Relaxed structures: Fe3Si

A uniaxial stress strained Fe3Si along [001]. Positive strain is tensile. The atoms and the rest of the lattice relaxed, so that the only stress is the imposed one.

Fe3Si (Fm-3m), -0.8% uniaxial strain along [001], spin-polarized, relaxed in r2SCAN (our DFT code):
{"group": "I4/mmm", "cell": {"a": 3.993, "c": 5.58}, "sites": [["Fe", "2a", 0, 0, 0], ["Fe", "4d", 0, 0.5, 0.25], ["Si", "2b", 0, 0, 0.5]]}

Fe3Si (Fm-3m), -0.8% uniaxial strain along [001], spin-polarized, relaxed in PBEsol (our DFT code):
{"group": "I4/mmm", "cell": {"a": 3.921, "c": 5.485}, "sites": [["Fe", "2a", 0, 0, 0], ["Fe", "4d", 0, 0.5, 0.25], ["Si", "2b", 0, 0, 0.5]]}

Fe3Si (Fm-3m), -0.8% uniaxial strain along [001], spin-polarized, relaxed in LDA (VASP):
{"group": "I4/mmm", "cell": {"a": 3.88, "c": 5.426}, "sites": [["Fe", "2a", 0, 0, 0], ["Fe", "4d", 0, 0.5, 0.25], ["Si", "2b", 0, 0, 0.5]]}

Fe3Si (Fm-3m), -0.8% uniaxial strain along [001], spin-polarized, relaxed in HISS (our DFT code) (doubtful):
{"group": "I4/mmm", "cell": {"a": 4.147, "c": 5.703}, "sites": [["Fe", "2a", 0, 0, 0], ["Fe", "4d", 0, 0.5, 0.25], ["Si", "2b", 0, 0, 0.5]]}

Fe3Si (Fm-3m), -0.8% uniaxial strain along [001], spin-polarized, relaxed in HSE06 (our DFT code) (doubtful):
{"group": "I4/mmm", "cell": {"a": 4.145, "c": 5.719}, "sites": [["Fe", "2a", 0, 0, 0], ["Fe", "4d", 0, 0.5, 0.25], ["Si", "2b", 0, 0, 0.5]]}

Fe3Si (Fm-3m), -1.6% uniaxial strain along [001], spin-polarized, relaxed in r2SCAN (our DFT code):
{"group": "I4/mmm", "cell": {"a": 4.009, "c": 5.535}, "sites": [["Fe", "2a", 0, 0, 0], ["Fe", "4d", 0, 0.5, 0.25], ["Si", "2b", 0, 0, 0.5]]}

Fe3Si (Fm-3m), -1.6% uniaxial strain along [001], spin-polarized, relaxed in PBEsol (our DFT code):
{"group": "I4/mmm", "cell": {"a": 3.933, "c": 5.44}, "sites": [["Fe", "2a", 0, 0, 0], ["Fe", "4d", 0, 0.5, 0.25], ["Si", "2b", 0, 0, 0.5]]}

Fe3Si (Fm-3m), -1.6% uniaxial strain along [001], spin-polarized, relaxed in LDA (VASP):
{"group": "I4/mmm", "cell": {"a": 3.892, "c": 5.382}, "sites": [["Fe", "2a", 0, 0, 0], ["Fe", "4d", 0, 0.5, 0.25], ["Si", "2b", 0, 0, 0.5]]}

Fe3Si (Fm-3m), -1.6% uniaxial strain along [001], spin-polarized, relaxed in HISS (our DFT code) (doubtful):
{"group": "I4/mmm", "cell": {"a": 4.156, "c": 5.657}, "sites": [["Fe", "2a", 0, 0, 0], ["Fe", "4d", 0, 0.5, 0.25], ["Si", "2b", 0, 0, 0.5]]}

Fe3Si (Fm-3m), -1.6% uniaxial strain along [001], spin-polarized, relaxed in HSE06 (our DFT code):
{"group": "I4/mmm", "cell": {"a": 4.156, "c": 5.673}, "sites": [["Fe", "2a", 0, 0, 0], ["Fe", "4d", 0, 0.5, 0.25], ["Si", "2b", 0, 0, 0.5]]}

Fe3Si (Fm-3m), -2.4% uniaxial strain along [001], spin-polarized, relaxed in r2SCAN (our DFT code):
{"group": "I4/mmm", "cell": {"a": 4.025, "c": 5.49}, "sites": [["Fe", "2a", 0, 0, 0], ["Fe", "4d", 0, 0.5, 0.25], ["Si", "2b", 0, 0, 0.5]]}

Fe3Si (Fm-3m), -2.4% uniaxial strain along [001], spin-polarized, relaxed in LDA (VASP):
{"group": "I4/mmm", "cell": {"a": 3.904, "c": 5.338}, "sites": [["Fe", "2a", 0, 0, 0], ["Fe", "4d", 0, 0.5, 0.25], ["Si", "2b", 0, 0, 0.5]]}

Fe3Si (Fm-3m), -2.4% uniaxial strain along [001], spin-polarized, relaxed in HISS (our DFT code) (doubtful):
{"group": "I4/mmm", "cell": {"a": 4.166, "c": 5.611}, "sites": [["Fe", "2a", 0, 0, 0], ["Fe", "4d", 0, 0.5, 0.25], ["Si", "2b", 0, 0, 0.5]]}

Fe3Si (Fm-3m), -2.4% uniaxial strain along [001], spin-polarized, relaxed in HSE06 (our DFT code):
{"group": "I4/mmm", "cell": {"a": 4.167, "c": 5.627}, "sites": [["Fe", "2a", 0, 0, 0], ["Fe", "4d", 0, 0.5, 0.25], ["Si", "2b", 0, 0, 0.5]]}

Fe3Si (Fm-3m), -2.4% uniaxial strain along [001], other dimensions held, spin-polarized, relaxed in r2SCAN (our DFT code):
{"group": "I4/mmm", "cell": {"a": 3.978, "c": 5.49}, "sites": [["Fe", "2a", 0, 0, 0], ["Fe", "4d", 0, 0.5, 0.25], ["Si", "2b", 0, 0, 0.5]]}

Fe3Si (Fm-3m), -2.4% uniaxial strain along [001], other dimensions held, spin-polarized, relaxed in PBEsol (our DFT code):
{"group": "I4/mmm", "cell": {"a": 3.909, "c": 5.396}, "sites": [["Fe", "2a", 0, 0, 0], ["Fe", "4d", 0, 0.5, 0.25], ["Si", "2b", 0, 0, 0.5]]}

Fe3Si (Fm-3m), -2.4% uniaxial strain along [001], other dimensions held, spin-polarized, relaxed in LDA (VASP):
{"group": "I4/mmm", "cell": {"a": 3.868, "c": 5.338}, "sites": [["Fe", "2a", 0, 0, 0], ["Fe", "4d", 0, 0.5, 0.25], ["Si", "2b", 0, 0, 0.5]]}

Fe3Si (Fm-3m), -2.4% uniaxial strain along [001], other dimensions held, spin-polarized, relaxed in HISS (our DFT code) (doubtful):
{"group": "I4/mmm", "cell": {"a": 4.065, "c": 5.611}, "sites": [["Fe", "2a", 0, 0, 0], ["Fe", "4d", 0, 0.5, 0.25], ["Si", "2b", 0, 0, 0.5]]}

Fe3Si (Fm-3m), -2.4% uniaxial strain along [001], other dimensions held, spin-polarized, relaxed in HSE06 (our DFT code) (doubtful):
{"group": "I4/mmm", "cell": {"a": 4.077, "c": 5.627}, "sites": [["Fe", "2a", 0, 0, 0], ["Fe", "4d", 0, 0.5, 0.25], ["Si", "2b", 0, 0, 0.5]]}
